Monoclinic TaW5Mo2 from first principles

The starting structure is that of W (Im-3m), with 1/4 of the W replaced by Mo and 1/8 of the W replaced by Ta in one ordered arrangement.

Our DFT code relaxed the cell in PBEsol, with our DFT code's soft PAW datasets, plane waves to 420 eV, Gaussian smearing of 0.1 eV. A copy was also relaxed with the machine-learned potential MACE-MPA-0.

Computing times, on virtual CPUs of a shared Intel Xeon (Granite Rapids) server
Method | k-points | One run
PBEsol (our DFT code) | 13×8×4 | 3.2 min on 2 CPUs
r2SCAN (VASP) | 13×8×4 | not given
MACE-MPA-0 | n/a | under 1 s on 1 CPU
One run is the wall time to compute the 8-atom cell from scratch, at fixed geometry with those k-points, plus any analysis of its bands, orbitals and charges, which differs between methods.

The density of states is a broadened average over interpolated bands, and can be 20% or more from the value at the Fermi level itself. The k-mesh alone can make changes of about 3% in the density of states, so its trend here is hardly resolved.

The crystal is monoclinic, Pm (No. 6), with a = 2.742 Å, b = 4.465 Å, c = 10.360 Å, β = 94.9°. Its sites are Mo 1b (0.622, 1/2, 0.8777), 1b (0.375, 1/2, 0.1245); Ta 1b (0.873, 1/2, 0.6257); W 1a (0.999, 0, 0.0013), 1a (0.256, 0, 0.7528), 1a (0.496, 0, 0.4978), 1b (0.129, 1/2, 0.3721), 1a (0.749, 0, 0.2481).

At 0 K, MACE-MPA-0 finds no imaginary vibration in a supercell of 64 atoms.

Property | Method and value
Formation energy (eV/atom) | PBEsol gives −0.047, MACE-MPA-0 gives −0.053
Volume per atom (Å³) | PBEsol gives 15.80, MACE-MPA-0 gives 16.22
Bulk modulus (GPa) | MACE-MPA-0 gives 343
Density of states at E_F (states/eV per atom) | PBEsol gives 0.45

It has no band gap in PBEsol, and the states at the Fermi level are mainly W d and Mo d.